Relaxed structures from a DFT study of interstitial Cr in C (Fd-3m)

They can include metastable forms and reference structures, such as a clean host or a free molecule. Learned potentials proposed many of the starting structures, and made any amorphous part.

A periodic cell (C128Cr), relaxed in HSE06:
129
Lattice="7.1195 -7.1195 0 7.1195 0 7.1195 0 -7.1195 7.1195" pbc="T T T"
C 4.899 -3.993 1.348
C 3.107 -2.238 1.325
C 1.325 -0.45 1.33
C 6.695 -5.774 1.36
C 7.551 -8.462 2.223
C 5.789 -6.674 2.233
C 4.007 -4.894 2.228
C 2.215 -3.122 2.227
C 3.006 -0.516 3.043
C 6.674 -7.563 3.118
C 4.898 -5.784 3.117
C 8.446 -5.784 3.109
C 3.115 -4.01 3.114
C 6.678 -4.004 3.116
C 4.903 -2.259 3.085
C 1.318 -2.235 3.116
C 7.571 -10.224 4.013
C 9.306 -8.477 3.996
C 5.784 -8.447 4.006
C 4.006 -6.672 4.006
C 7.561 -6.671 4.005
C 2.229 -4.892 4.009
C 5.785 -4.894 4.005
C 4.003 -3.126 3.996
C 4.793 -0.621 4.678
C 6.681 -9.326 4.903
C 4.896 -7.56 4.895
C 8.453 -7.555 4.893
C 3.12 -5.783 4.896
C 6.673 -5.782 4.895
C 1.357 -3.989 4.906
C 4.896 -4.007 4.891
C 8.432 -3.985 4.887
C 3.096 -2.243 4.885
C 6.683 -2.234 4.886
C 10.077 -5.625 4.993
C 11.107 -8.474 5.734
C 7.626 -11.974 5.827
C 5.784 -10.188 5.818
C 9.35 -10.231 5.783
C 4.002 -8.447 5.785
C 7.57 -8.441 5.786
C 2.231 -6.672 5.788
C 5.785 -6.673 5.784
C 9.322 -6.646 5.797
C 4.008 -4.895 5.784
C 7.556 -4.89 5.786
C 5.785 -3.117 5.778
C 6.689 -11.1 6.697
C 4.896 -9.327 6.688
C 8.467 -9.333 6.673
C 3.114 -7.565 6.672
C 6.679 -7.56 6.674
C 10.257 -7.546 6.65
C 1.362 -5.776 6.695
C 4.896 -5.787 6.672
C 8.439 -5.782 6.69
C 3.122 -4.004 6.674
C 6.669 -4.006 6.674
C 10.205 -3.948 6.735
C 4.896 -2.224 6.656
C 8.448 -2.222 6.672
C 6.721 -0.489 6.7
C 12.155 -5.845 6.84
C 7.585 -13.797 7.584
C 5.805 -11.978 7.614
C 9.352 -12.014 7.568
C 4.002 -10.219 7.582
C 7.577 -10.218 7.573
C 11.128 -10.237 7.56
C 2.218 -8.457 7.56
C 5.787 -8.458 7.556
C 12.902 -8.468 7.567
C 9.362 -8.443 7.554
C 4.003 -6.683 7.554
C 7.565 -6.67 7.567
C 11.153 -6.688 7.589
C 5.785 -4.901 7.564
C 9.333 -4.892 7.583
C 7.557 -3.12 7.566
C 10.245 -9.341 8.448
C 4.902 -7.595 8.421
C 8.468 -7.56 8.449
C 3.098 -5.794 8.438
C 6.683 -5.794 8.448
C 8.464 -11.121 8.458
C 6.683 -9.34 8.456
C 12.019 -7.578 8.47
C 10.245 -5.784 8.458
C 4.893 -4.024 8.457
C 8.446 -4.011 8.464
C 6.666 -2.236 8.454
C 9.308 -13.806 9.322
C 11.106 -12.061 9.325
C 5.787 -10.243 9.338
C 9.356 -10.234 9.341
C 12.894 -10.24 9.345
C 3.987 -8.496 9.303
C 7.582 -8.453 9.342
C 11.129 -8.454 9.344
C 5.813 -6.713 9.292
C 9.351 -6.672 9.346
C 7.562 -4.904 9.35
C 7.571 -12.011 9.354
C 4.8 -5.996 10.064
C 10.241 -11.134 10.231
C 8.464 -9.344 10.233
C 12.012 -9.331 10.226
C 6.69 -7.572 10.229
C 10.24 -7.561 10.234
C 8.461 -5.784 10.24
C 6.691 -3.991 10.228
C 4.047 -6.972 10.831
C 9.305 -11.993 11.108
C 7.561 -10.229 11.124
C 11.118 -10.193 11.104
C 5.814 -8.507 11.087
C 9.344 -8.447 11.124
C 7.581 -6.671 11.14
C 13.022 -11.85 11.223
Cr 11.965 -12.968 11.994
C 12.013 -10.972 12.023
C 10.226 -9.326 12.011
C 8.463 -7.565 12.018
C 6.81 -5.744 12.097
C 10.917 -11.854 12.892
C 9.323 -10.21 12.908
C 7.572 -8.466 12.901
C 13.088 -13.706 13.137

A periodic cell (C128Cr, charge -1, net moment 1 μB), relaxed in HSE06:
129
Lattice="7.1195 -7.1195 0 7.1195 0 7.1195 0 -7.1195 7.1195" pbc="T T T"
C 4.898 -3.993 1.347
C 3.104 -2.242 1.32
C 1.322 -0.447 1.33
C 6.693 -5.772 1.359
C 7.55 -8.459 2.224
C 5.788 -6.672 2.232
C 4.006 -4.893 2.228
C 2.212 -3.122 2.227
C 2.998 -0.532 3.032
C 6.675 -7.56 3.119
C 4.898 -5.783 3.117
C 8.454 -5.783 3.115
C 3.112 -4.011 3.113
C 6.68 -4.006 3.115
C 4.903 -2.268 3.076
C 1.318 -2.232 3.118
C 7.575 -10.217 4.01
C 9.305 -8.478 3.992
C 5.785 -8.446 4.007
C 4.006 -6.671 4.006
C 7.565 -6.669 4.006
C 2.227 -4.893 4.008
C 5.786 -4.894 4.006
C 4.002 -3.128 3.993
C 4.788 -0.646 4.652
C 6.683 -9.322 4.906
C 4.896 -7.559 4.897
C 8.459 -7.551 4.894
C 3.118 -5.783 4.896
C 6.676 -5.781 4.896
C 1.355 -3.989 4.906
C 4.895 -4.007 4.891
C 8.437 -3.985 4.891
C 3.094 -2.246 4.885
C 6.683 -2.235 4.884
C 10.1 -5.616 5.012
C 11.108 -8.478 5.726
C 7.619 -11.978 5.822
C 5.781 -10.18 5.827
C 9.349 -10.234 5.782
C 4.002 -8.445 5.787
C 7.574 -8.438 5.787
C 2.228 -6.671 5.787
C 5.786 -6.671 5.785
C 9.332 -6.638 5.799
C 4.008 -4.896 5.785
C 7.558 -4.889 5.788
C 5.785 -3.117 5.778
C 10.261 -7.544 6.647
C 6.687 -11.097 6.698
C 4.895 -9.322 6.693
C 8.47 -9.332 6.673
C 3.112 -7.564 6.671
C 6.681 -7.559 6.675
C 1.359 -5.774 6.693
C 4.895 -5.787 6.674
C 8.441 -5.781 6.694
C 3.122 -4.005 6.676
C 6.669 -4.006 6.676
C 10.204 -3.941 6.735
C 4.896 -2.223 6.655
C 8.44 -2.215 6.672
C 6.713 -0.47 6.702
C 12.133 -5.815 6.818
C 7.584 -13.796 7.585
C 5.8 -11.975 7.612
C 9.352 -12.017 7.567
C 3.999 -10.217 7.582
C 7.58 -10.22 7.573
C 11.132 -10.239 7.563
C 2.213 -8.456 7.559
C 5.787 -8.459 7.554
C 12.901 -8.461 7.565
C 9.365 -8.442 7.553
C 4.003 -6.685 7.554
C 7.566 -6.668 7.569
C 11.152 -6.676 7.582
C 5.785 -4.902 7.567
C 9.33 -4.885 7.587
C 7.554 -3.117 7.568
C 10.248 -9.342 8.45
C 4.903 -7.601 8.416
C 8.47 -7.56 8.449
C 3.097 -5.796 8.438
C 8.468 -11.122 8.46
C 6.685 -9.342 8.454
C 12.017 -7.572 8.465
C 6.681 -5.796 8.452
C 10.242 -5.781 8.457
C 4.895 -4.029 8.464
C 8.44 -4.01 8.468
C 6.662 -2.233 8.456
C 9.307 -13.809 9.321
C 11.11 -12.075 9.331
C 5.788 -10.248 9.334
C 9.362 -10.238 9.346
C 3.981 -8.506 9.294
C 7.585 -8.457 9.34
C 11.131 -8.451 9.345
C 5.811 -6.724 9.287
C 9.35 -6.67 9.345
C 7.575 -12.013 9.356
C 12.895 -10.239 9.351
C 7.555 -4.9 9.355
C 4.79 -6.036 10.054
C 10.251 -11.141 10.239
C 8.467 -9.347 10.234
C 12.012 -9.332 10.229
C 6.69 -7.578 10.224
C 10.239 -7.561 10.234
C 8.458 -5.784 10.238
C 6.69 -3.981 10.245
C 4.041 -7.006 10.806
C 9.319 -11.995 11.122
C 7.564 -10.232 11.126
C 11.126 -10.199 11.116
C 5.814 -8.521 11.076
C 9.345 -8.447 11.126
C 7.574 -6.669 11.136
C 13.04 -11.798 11.268
Cr 11.964 -13.016 11.944
C 12.018 -10.981 12.045
C 10.227 -9.327 12.015
C 8.458 -7.564 12.016
C 6.803 -5.742 12.083
C 10.94 -11.833 12.907
C 9.319 -10.204 12.915
C 7.563 -8.458 12.901
C 13.081 -13.688 13.134

A periodic cell (C128Cr, charge -2), relaxed in HSE06:
129
Lattice="7.1195 -7.1195 0 7.1195 0 7.1195 0 -7.1195 7.1195" pbc="T T T"
C 4.908 -4.002 1.331
C 3.123 -2.239 1.32
C 1.354 -0.457 1.347
C 6.71 -5.776 1.368
C 7.565 -8.467 2.228
C 5.794 -6.676 2.231
C 4.012 -4.894 2.216
C 2.227 -3.125 2.219
C 6.675 -7.569 3.116
C 4.899 -5.785 3.112
C 8.432 -5.789 3.093
C 3.118 -4.013 3.11
C 6.671 -4.001 3.11
C 1.325 -2.247 3.116
C 4.89 -2.242 3.088
C 3.044 -0.479 3.067
C 7.572 -10.233 4.006
C 5.78 -8.451 4.001
C 9.306 -8.489 3.989
C 4.006 -6.672 4.003
C 7.555 -6.679 4
C 2.228 -4.896 4.008
C 5.782 -4.894 4.003
C 3.998 -3.123 3.997
C 10.865 -6.897 4.067
C 4.723 -0.587 4.766
C 6.676 -9.342 4.893
C 4.895 -7.562 4.894
C 8.436 -7.577 4.894
C 3.121 -5.786 4.897
C 6.671 -5.786 4.892
C 10.091 -5.804 4.867
C 1.349 -4.001 4.905
C 4.893 -4.006 4.89
C 8.435 -4.001 4.882
C 3.095 -2.247 4.897
C 6.658 -2.22 4.891
C 7.629 -11.991 5.826
C 5.778 -10.225 5.77
C 9.342 -10.237 5.782
C 4.002 -8.452 5.782
C 7.555 -8.454 5.782
C 11.108 -8.483 5.786
C 2.239 -6.678 5.795
C 5.782 -6.674 5.784
C 9.307 -6.676 5.796
C 4.006 -4.894 5.785
C 7.556 -4.894 5.782
C 5.778 -3.115 5.781
C 10.208 -3.989 6.648
C 6.691 -11.111 6.681
C 4.895 -9.341 6.674
C 8.46 -9.334 6.674
C 3.124 -7.567 6.677
C 6.673 -7.562 6.676
C 10.256 -7.55 6.668
C 1.381 -5.778 6.712
C 4.895 -5.784 6.674
C 8.441 -5.788 6.682
C 3.118 -4.003 6.676
C 6.672 -4.006 6.67
C 4.894 -2.23 6.675
C 8.457 -2.235 6.669
C 6.757 -0.556 6.749
C 12.271 -5.883 6.834
C 7.615 -13.82 7.611
C 5.833 -11.99 7.613
C 9.361 -12.015 7.58
C 4.007 -10.243 7.553
C 7.567 -10.216 7.566
C 11.125 -10.228 7.555
C 2.23 -8.466 7.561
C 12.919 -8.489 7.583
C 5.779 -8.448 7.567
C 9.351 -8.438 7.562
C 4.005 -6.674 7.567
C 7.562 -6.667 7.564
C 11.19 -6.682 7.568
C 5.783 -4.89 7.559
C 9.35 -4.899 7.551
C 7.569 -3.126 7.564
C 10.235 -9.335 8.449
C 6.686 -5.784 8.444
C 10.262 -5.783 8.436
C 4.885 -3.989 8.434
C 8.467 -4.018 8.449
C 8.455 -11.117 8.455
C 6.674 -9.333 8.458
C 4.895 -7.555 8.458
C 8.455 -7.555 8.456
C 12.027 -7.581 8.465
C 3.111 -5.786 8.453
C 6.677 -2.237 8.457
C 9.326 -13.805 9.331
C 11.1 -12.006 9.311
C 5.777 -10.235 9.334
C 9.334 -10.225 9.338
C 12.909 -10.213 9.325
C 3.992 -8.467 9.32
C 11.128 -8.446 9.339
C 9.351 -6.667 9.341
C 5.794 -6.641 9.333
C 7.574 -4.896 9.343
C 7.568 -12.014 9.352
C 7.555 -8.437 9.353
C 4.969 -5.652 10.106
C 10.215 -11.121 10.217
C 8.446 -9.335 10.235
C 12.004 -9.32 10.214
C 10.236 -7.559 10.23
C 8.457 -5.787 10.249
C 6.711 -3.963 10.211
C 6.657 -7.542 10.257
C 12.807 -11.809 10.916
C 9.294 -12.029 11.083
C 7.546 -10.228 11.121
C 11.087 -10.178 11.091
C 5.739 -8.464 11.099
C 9.344 -8.451 11.125
C 7.59 -6.694 11.178
C 11.986 -10.987 11.939
C 10.217 -9.326 12.005
C 8.477 -7.587 12.021
Cr 12.124 -12.955 12.059
C 6.88 -5.899 12.243
C 10.868 -11.858 12.732
C 9.32 -10.218 12.901
C 7.582 -8.49 12.913
C 13.224 -13.758 13.201

A periodic cell (C128Cr, charge -4), relaxed in HSE06:
129
Lattice="7.1195 -7.1195 0 7.1195 0 7.1195 0 -7.1195 7.1195" pbc="T T T"
C 6.698 -5.779 1.35
C 4.903 -4.01 1.326
C 3.135 -2.229 1.318
C 1.354 -0.436 1.334
C 7.576 -8.447 2.217
C 5.787 -6.677 2.229
C 4.006 -4.894 2.22
C 2.238 -3.109 2.209
C 6.677 -7.562 3.112
C 4.898 -5.785 3.112
C 8.441 -5.787 3.102
C 3.126 -4.002 3.106
C 6.672 -4.006 3.11
C 1.354 -2.218 3.105
C 4.895 -2.23 3.1
C 3.071 -0.471 3.132
C 7.61 -10.192 3.973
C 9.32 -8.478 3.998
C 5.789 -8.45 4.002
C 4.006 -6.675 4.004
C 7.555 -6.68 4.001
C 2.237 -4.889 3.996
C 5.782 -4.894 4.003
C 4.001 -3.118 4
C 10.878 -6.924 4.157
C 6.699 -9.327 4.891
C 4.897 -7.565 4.894
C 8.423 -7.588 4.898
C 3.119 -5.784 4.892
C 6.672 -5.785 4.892
C 10.044 -5.8 4.947
C 1.363 -3.983 4.889
C 4.895 -4.005 4.891
C 8.44 -4 4.887
C 3.099 -2.251 4.9
C 6.667 -2.219 4.889
C 4.8 -0.59 4.885
C 7.585 -11.986 5.75
C 5.814 -10.226 5.753
C 9.349 -10.239 5.78
C 4.007 -8.461 5.783
C 7.557 -8.456 5.78
C 11.096 -8.516 5.811
C 2.225 -6.673 5.782
C 5.782 -6.676 5.785
C 9.262 -6.71 5.809
C 4.005 -4.896 5.784
C 7.553 -4.894 5.785
C 5.78 -3.117 5.782
C 12.798 -6.889 6.092
C 6.682 -11.131 6.66
C 4.899 -9.358 6.663
C 8.456 -9.346 6.675
C 3.121 -7.564 6.672
C 6.671 -7.568 6.677
C 10.223 -7.568 6.685
C 1.336 -5.783 6.665
C 4.896 -5.785 6.675
C 8.424 -5.792 6.693
C 3.117 -4.009 6.679
C 6.675 -4.001 6.667
C 10.177 -4.006 6.684
C 4.889 -2.248 6.691
C 8.45 -2.21 6.657
C 6.697 -0.507 6.713
C 12.141 -5.932 6.875
C 7.584 -13.802 7.57
C 5.807 -12.029 7.585
C 9.349 -12.022 7.569
C 4.005 -10.247 7.552
C 7.565 -10.238 7.561
C 11.13 -10.241 7.567
C 2.23 -8.453 7.557
C 5.778 -8.456 7.566
C 9.341 -8.457 7.572
C 12.913 -8.481 7.588
C 4.007 -6.675 7.571
C 7.555 -6.67 7.564
C 11.108 -6.682 7.617
C 5.788 -4.891 7.557
C 9.323 -4.892 7.578
C 7.57 -3.105 7.553
C 6.694 -5.781 8.437
C 4.904 -3.988 8.439
C 8.471 -4.001 8.435
C 6.68 -2.216 8.445
C 8.46 -11.128 8.459
C 10.238 -9.35 8.461
C 6.674 -9.346 8.454
C 4.9 -7.555 8.464
C 8.451 -7.563 8.458
C 12.006 -7.58 8.479
C 3.136 -5.786 8.472
C 10.226 -5.783 8.465
C 9.345 -13.798 9.349
C 7.568 -12.022 9.348
C 5.774 -10.24 9.337
C 12.937 -10.197 9.306
C 4.001 -8.46 9.33
C 9.349 -6.667 9.342
C 5.808 -6.637 9.341
C 7.609 -4.863 9.299
C 11.172 -12.001 9.351
C 9.353 -10.243 9.355
C 11.13 -8.457 9.353
C 7.557 -8.449 9.351
C 5.097 -5.61 10.144
C 6.795 -3.888 10.12
C 10.259 -11.141 10.248
C 8.453 -9.346 10.239
C 12.02 -9.33 10.218
C 10.235 -7.566 10.236
C 6.666 -7.54 10.244
C 8.479 -5.778 10.21
C 13.106 -11.817 10.942
C 9.311 -12.031 11.109
C 7.55 -10.233 11.127
C 11.162 -10.233 11.113
C 5.762 -8.451 11.123
C 9.344 -8.453 11.129
C 7.572 -6.631 11.104
C 12.211 -11.014 11.846
C 6.8 -5.59 11.838
C 10.242 -9.353 12.017
C 8.445 -7.55 12.011
Cr 12.016 -12.909 12.101
C 10.726 -12.032 12.916
C 9.321 -10.214 12.908
C 7.561 -8.455 12.903

A periodic cell (C128Cr, charge -3, net moment 1 μB), relaxed in HSE06:
129
Lattice="7.1195 -7.1195 0 7.1195 0 7.1195 0 -7.1195 7.1195" pbc="T T T"
C 4.907 -4.006 1.329
C 3.126 -2.237 1.321
C 6.711 -5.775 1.368
C 1.36 -0.454 1.353
C 7.567 -8.465 2.227
C 5.795 -6.675 2.23
C 4.011 -4.895 2.216
C 2.226 -3.124 2.219
C 6.677 -7.567 3.117
C 4.899 -5.786 3.112
C 8.438 -5.787 3.097
C 3.117 -4.013 3.11
C 6.671 -4.002 3.112
C 1.324 -2.248 3.118
C 4.89 -2.246 3.086
C 3.047 -0.477 3.075
C 7.568 -10.234 4.003
C 9.305 -8.491 3.99
C 5.781 -8.45 3.999
C 4.005 -6.671 4.002
C 7.558 -6.678 4.002
C 2.225 -4.897 4.007
C 5.782 -4.894 4.003
C 3.996 -3.126 3.998
C 10.847 -6.911 4.095
C 4.706 -0.614 4.769
C 6.67 -9.346 4.891
C 4.895 -7.563 4.892
C 8.439 -7.575 4.896
C 3.118 -5.786 4.897
C 6.673 -5.785 4.893
C 10.108 -5.8 4.873
C 1.341 -4.006 4.903
C 4.893 -4.006 4.892
C 8.438 -4 4.887
C 3.09 -2.255 4.9
C 6.658 -2.219 4.89
C 7.623 -12 5.822
C 5.765 -10.231 5.763
C 9.336 -10.245 5.781
C 7.552 -8.455 5.782
C 11.102 -8.496 5.79
C 4.001 -8.449 5.782
C 2.238 -6.678 5.796
C 5.781 -6.673 5.783
C 9.314 -6.669 5.798
C 4.005 -4.895 5.784
C 7.558 -4.894 5.784
C 5.779 -3.114 5.782
C 10.214 -3.993 6.646
C 6.683 -11.117 6.674
C 4.893 -9.343 6.672
C 8.456 -9.338 6.672
C 3.124 -7.566 6.679
C 6.673 -7.561 6.675
C 10.254 -7.553 6.67
C 1.381 -5.778 6.713
C 4.897 -5.782 6.675
C 8.445 -5.786 6.684
C 3.118 -4.005 6.677
C 6.674 -4.005 6.669
C 4.892 -2.233 6.677
C 8.457 -2.233 6.669
C 12.266 -5.897 6.833
C 6.764 -0.557 6.756
C 7.62 -13.823 7.615
C 5.829 -11.997 7.608
C 9.363 -12.017 7.582
C 4.005 -10.243 7.555
C 7.562 -10.22 7.562
C 11.126 -10.229 7.556
C 2.23 -8.465 7.563
C 12.92 -8.487 7.581
C 5.778 -8.447 7.566
C 9.348 -8.44 7.561
C 4.007 -6.672 7.569
C 7.566 -6.666 7.562
C 11.186 -6.682 7.567
C 5.787 -4.889 7.559
C 9.352 -4.896 7.553
C 7.57 -3.122 7.563
C 10.234 -9.336 8.448
C 6.694 -5.783 8.442
C 10.26 -5.784 8.436
C 4.889 -3.989 8.434
C 8.468 -4.017 8.448
C 8.454 -11.119 8.453
C 6.672 -9.336 8.456
C 4.899 -7.552 8.461
C 8.455 -7.556 8.456
C 12.025 -7.578 8.463
C 3.116 -5.783 8.457
C 6.677 -2.231 8.451
C 9.333 -13.802 9.337
C 11.11 -12.007 9.316
C 5.775 -10.24 9.332
C 9.333 -10.226 9.338
C 12.917 -10.206 9.318
C 3.994 -8.465 9.321
C 11.129 -8.443 9.335
C 9.35 -6.666 9.341
C 5.801 -6.635 9.335
C 7.577 -4.891 9.343
C 7.571 -12.015 9.355
C 7.554 -8.441 9.35
C 5 -5.636 10.101
C 10.218 -11.116 10.219
C 8.446 -9.335 10.234
C 12.007 -9.315 10.207
C 10.236 -7.559 10.229
C 8.454 -5.788 10.248
C 6.701 -3.952 10.209
C 6.657 -7.543 10.257
C 12.785 -11.766 10.894
C 9.304 -12.025 11.092
C 7.548 -10.228 11.123
C 11.083 -10.158 11.082
C 5.735 -8.466 11.099
C 9.343 -8.448 11.127
C 7.589 -6.695 11.176
C 11.944 -10.989 11.934
C 10.214 -9.32 12.003
C 8.476 -7.585 12.019
Cr 12.139 -13.001 12.06
C 6.883 -5.914 12.242
C 10.883 -11.811 12.708
C 9.322 -10.218 12.905
C 7.583 -8.49 12.915
C 13.228 -13.768 13.21

A periodic cell (C128Cr, charge -2, net moment 2 μB), relaxed in HSE06:
129
Lattice="7.1195 -7.1195 0 7.1195 0 7.1195 0 -7.1195 7.1195" pbc="T T T"
C 4.906 -4.005 1.333
C 3.125 -2.239 1.321
C 6.712 -5.778 1.369
C 1.359 -0.454 1.352
C 7.568 -8.463 2.228
C 5.794 -6.676 2.231
C 4.01 -4.897 2.219
C 2.227 -3.124 2.22
C 6.677 -7.566 3.116
C 4.9 -5.786 3.113
C 8.439 -5.784 3.098
C 3.117 -4.014 3.111
C 6.671 -4.002 3.113
C 1.328 -2.241 3.117
C 4.891 -2.245 3.092
C 3.055 -0.476 3.063
C 7.569 -10.231 4.004
C 9.311 -8.484 3.993
C 5.781 -8.449 3.998
C 10.915 -6.888 4.045
C 4.004 -6.671 4.002
C 7.558 -6.676 4.002
C 2.225 -4.897 4.008
C 5.781 -4.894 4.004
C 3.996 -3.126 4
C 4.709 -0.62 4.784
C 6.671 -9.343 4.89
C 4.894 -7.562 4.891
C 8.439 -7.573 4.895
C 3.118 -5.786 4.897
C 6.672 -5.784 4.893
C 10.104 -5.787 4.874
C 1.342 -4.004 4.902
C 4.893 -4.007 4.893
C 8.438 -4 4.884
C 3.088 -2.256 4.901
C 6.661 -2.223 4.894
C 7.622 -11.994 5.822
C 5.767 -10.228 5.764
C 9.334 -10.243 5.781
C 7.553 -8.455 5.782
C 11.096 -8.501 5.795
C 4.001 -8.449 5.78
C 2.237 -6.677 5.795
C 5.781 -6.673 5.782
C 9.313 -6.67 5.797
C 4.004 -4.895 5.784
C 7.558 -4.894 5.782
C 5.779 -3.116 5.783
C 6.681 -11.117 6.675
C 4.893 -9.342 6.668
C 8.454 -9.337 6.673
C 3.124 -7.566 6.677
C 6.672 -7.561 6.674
C 10.249 -7.556 6.672
C 1.378 -5.778 6.711
C 4.896 -5.782 6.673
C 8.446 -5.787 6.681
C 3.116 -4.003 6.674
C 6.674 -4.007 6.67
C 10.218 -3.993 6.657
C 4.893 -2.233 6.677
C 8.463 -2.24 6.669
C 12.262 -5.904 6.845
C 6.767 -0.561 6.759
C 7.62 -13.822 7.616
C 5.828 -11.997 7.611
C 9.358 -12.014 7.576
C 4.009 -10.244 7.552
C 7.559 -10.219 7.562
C 11.123 -10.228 7.555
C 2.233 -8.465 7.563
C 12.921 -8.489 7.583
C 5.779 -8.448 7.564
C 9.344 -8.44 7.564
C 4.005 -6.671 7.566
C 7.563 -6.666 7.562
C 11.182 -6.689 7.573
C 5.784 -4.889 7.558
C 9.352 -4.899 7.556
C 7.571 -3.125 7.563
C 10.233 -9.335 8.448
C 3.111 -5.781 8.449
C 6.69 -5.781 8.443
C 10.258 -5.787 8.44
C 4.887 -3.986 8.431
C 8.467 -4.017 8.45
C 8.451 -11.117 8.451
C 6.67 -9.334 8.458
C 4.896 -7.553 8.457
C 8.452 -7.554 8.458
C 12.025 -7.582 8.466
C 6.679 -2.232 8.452
C 9.333 -13.8 9.332
C 11.096 -11.998 9.306
C 5.776 -10.238 9.336
C 9.328 -10.222 9.335
C 12.916 -10.206 9.316
C 3.996 -8.466 9.323
C 11.127 -8.444 9.337
C 9.348 -6.667 9.344
C 5.794 -6.635 9.333
C 7.575 -4.89 9.343
C 7.569 -12.013 9.354
C 7.55 -8.436 9.355
C 4.972 -5.633 10.094
C 10.213 -11.111 10.212
C 8.443 -9.333 10.234
C 12.007 -9.316 10.208
C 10.235 -7.559 10.23
C 8.452 -5.786 10.25
C 6.705 -3.953 10.204
C 6.654 -7.541 10.261
C 12.789 -11.782 10.886
C 9.3 -12.02 11.087
C 7.548 -10.227 11.123
C 11.084 -10.161 11.078
C 5.741 -8.475 11.107
C 9.341 -8.448 11.126
C 7.588 -6.693 11.178
C 11.947 -10.996 11.929
C 10.216 -9.32 12.001
C 8.475 -7.586 12.021
Cr 12.131 -13.011 12.07
C 6.874 -5.907 12.243
C 10.914 -11.837 12.732
C 9.326 -10.222 12.901
C 7.587 -8.494 12.916
C 13.238 -13.765 13.22

A periodic cell (C128Cr, charge +2), relaxed in DD-RSH-CAM:
129
Lattice="7.1195 -7.1195 0 7.1195 0 7.1195 0 -7.1195 7.1195" pbc="T T T"
C 3.1 -2.25 1.31
C 1.313 -0.463 1.309
C 6.698 -5.774 1.364
C 4.908 -3.983 1.364
C 7.546 -8.465 2.214
C 5.787 -6.671 2.231
C 4.008 -4.893 2.231
C 2.216 -3.134 2.214
C 2.996 -0.566 2.993
C 6.668 -7.568 3.111
C 4.898 -5.784 3.119
C 8.432 -5.798 3.089
C 3.114 -4.014 3.111
C 6.678 -4.002 3.121
C 1.313 -2.25 3.097
C 4.884 -2.249 3.09
C 7.578 -10.221 4.014
C 9.296 -8.504 3.98
C 5.787 -8.448 4.007
C 4.007 -6.673 4.006
C 7.552 -6.682 3.997
C 2.232 -4.893 4.008
C 5.785 -4.895 4.006
C 3.997 -3.127 3.997
C 10.085 -5.943 4.736
C 4.737 -0.595 4.736
C 6.698 -9.315 4.905
C 4.898 -7.561 4.895
C 8.432 -7.589 4.881
C 3.122 -5.784 4.895
C 6.673 -5.787 4.892
C 1.367 -3.983 4.905
C 4.894 -4.009 4.892
C 8.453 -4.015 4.892
C 3.092 -2.249 4.882
C 6.666 -2.228 4.893
C 7.645 -11.962 5.837
C 5.839 -10.155 5.837
C 9.353 -10.228 5.79
C 11.094 -8.477 5.765
C 4.008 -8.448 5.786
C 7.57 -8.445 5.79
C 2.232 -6.671 5.786
C 5.785 -6.673 5.784
C 9.322 -6.703 5.766
C 4.006 -4.894 5.785
C 7.562 -4.899 5.779
C 5.78 -3.118 5.78
C 6.718 -11.085 6.714
C 4.908 -9.315 6.696
C 8.47 -9.33 6.682
C 3.114 -7.568 6.665
C 6.678 -7.558 6.676
C 10.244 -7.556 6.661
C 1.367 -5.774 6.695
C 4.894 -5.788 6.67
C 8.453 -5.787 6.664
C 3.124 -4.002 6.676
C 6.671 -4.01 6.669
C 10.213 -3.983 6.696
C 4.894 -2.228 6.664
C 8.448 -2.233 6.662
C 6.7 -0.465 6.697
C 12.079 -5.721 6.842
C 2.216 -8.465 7.545
C 7.578 -13.785 7.577
C 5.839 -11.962 7.644
C 9.353 -12.008 7.57
C 4.015 -10.222 7.577
C 7.59 -10.208 7.59
C 11.124 -10.234 7.565
C 12.894 -8.458 7.564
C 5.79 -8.445 7.57
C 9.355 -8.443 7.567
C 3.997 -6.681 7.551
C 7.564 -6.674 7.565
C 11.132 -6.668 7.589
C 5.78 -4.899 7.561
C 9.341 -4.906 7.564
C 7.557 -3.123 7.556
C 4.884 -7.589 8.43
C 3.092 -5.797 8.429
C 8.448 -4.017 8.446
C 6.665 -2.233 8.446
C 8.47 -11.117 8.468
C 6.684 -9.33 8.468
C 10.242 -9.341 8.458
C 8.459 -7.558 8.457
C 12.018 -7.565 8.463
C 6.666 -5.786 8.45
C 10.236 -5.783 8.463
C 4.894 -4.015 8.451
C 9.296 -13.818 9.295
C 11.094 -12.034 9.322
C 12.894 -10.234 9.34
C 3.981 -8.503 9.295
C 11.126 -8.451 9.347
C 5.765 -6.703 9.322
C 9.348 -6.673 9.347
C 7.565 -4.905 9.341
C 7.57 -12.008 9.353
C 5.79 -10.228 9.353
C 9.355 -10.231 9.355
C 7.567 -8.443 9.355
C 4.737 -5.943 10.084
C 10.244 -11.137 10.242
C 8.459 -9.341 10.24
C 12.018 -9.336 10.233
C 6.663 -7.555 10.243
C 10.239 -7.562 10.237
C 8.466 -5.783 10.233
C 6.7 -3.982 10.213
C 10.94 -13.98 10.94
C 9.322 -12.033 11.095
C 7.565 -10.233 11.125
C 11.131 -10.21 11.131
C 5.766 -8.477 11.096
C 9.347 -8.452 11.126
C 7.591 -6.667 11.131
C 13.087 -11.836 11.234
Cr 11.978 -12.943 11.976
C 10.235 -9.336 12.015
C 8.466 -7.565 12.016
C 12.079 -10.957 12.078
C 6.844 -5.724 12.074
C 9.341 -10.235 12.893
C 7.565 -8.458 12.893
C 13.086 -13.683 13.083
C 11.234 -11.834 13.085
